BaSrBiTaO6 (Cm)

This crystal was derived from Ba2BiTaO6 (C2/m) by replacing 50% of the Ba by Sr in an ordered pattern.

How was it computed?
We optimised the atoms and lattice with plane-wave r2SCAN in our DFT code, keeping the symmetry. We then ran the hybrid HSE06 (VASP) on the result. For comparison we relaxed it with PBEsol (our DFT code).

Computing times, on virtual CPUs of a shared AMD EPYC server
Method | k-points | One run
r2SCAN (our DFT code) | 6×6×6 | 2.2 min on 1 CPU
PBEsol (our DFT code) | 6×6×6 | 92 s on 1 CPU
r2SCAN+D3(BJ) (our DFT code) | 6×6×6 | 2.4 min on 2 CPUs
HLE17 (VASP) | 6×6×6 | not given
HSE06 (VASP) | 3×3×3 | not given
HSEsol (VASP) | 3×3×3 | not given
One run is the wall time to compute the 10-atom cell from scratch, at fixed geometry with those k-points, plus any analysis of its bands, orbitals and charges, which differs between methods.

Spin-orbit coupling is left out of the properties listed below, though the crystal holds Bi.

Where are the atoms?
data_BaSrBiTaO6
_symmetry_space_group_name_H-M 'Cm'
_symmetry_Int_Tables_number 8
_cell_length_a 10.311
_cell_length_b 5.981
_cell_length_c 6.051
_cell_angle_alpha 90
_cell_angle_beta 124.93
_cell_angle_gamma 90
loop_
_atom_site_label
_atom_site_fract_x
_atom_site_fract_y
_atom_site_fract_z
O1 0.2784 0 0.1773
O2 0.7322 0 0.8049
O3 0.0491 0.2571 0.336
O4 0.4511 0.2251 0.6896
Sr1 0.2458 0 0.7265
Ba1 0.7498 0 0.2542
Ta1 0.4981 0 0.495
Bi1 0.9953 0 0.9908

What does the calculation predict?
Property | Method and value
Band gap (eV) | r2SCAN gives 2.83, HSE06 gives 3.53, PBEsol gives 2.36
Formation energy (eV/atom) | r2SCAN gives −2.757, PBEsol gives −2.609
Volume per atom (Å³) | r2SCAN gives 15.30, PBEsol gives 15.07
Harmonic-mean electron mass (m_e) | r2SCAN gives 0.627, PBEsol gives 0.582
Harmonic-mean hole mass (m_e) | r2SCAN gives 0.48, PBEsol gives 0.48
Long-wavelength refractive index | r2SCAN gives 2.24, PBEsol gives 2.36

In r2SCAN the gap is indirect; the valence edge is mainly O p and Bi s; the conduction edge is mainly Bi p and Ta d.

What is known of its stability?
At 0 K, r2SCAN finds it unstable, with imaginary vibration at the zone centre (down to 28i cm⁻¹).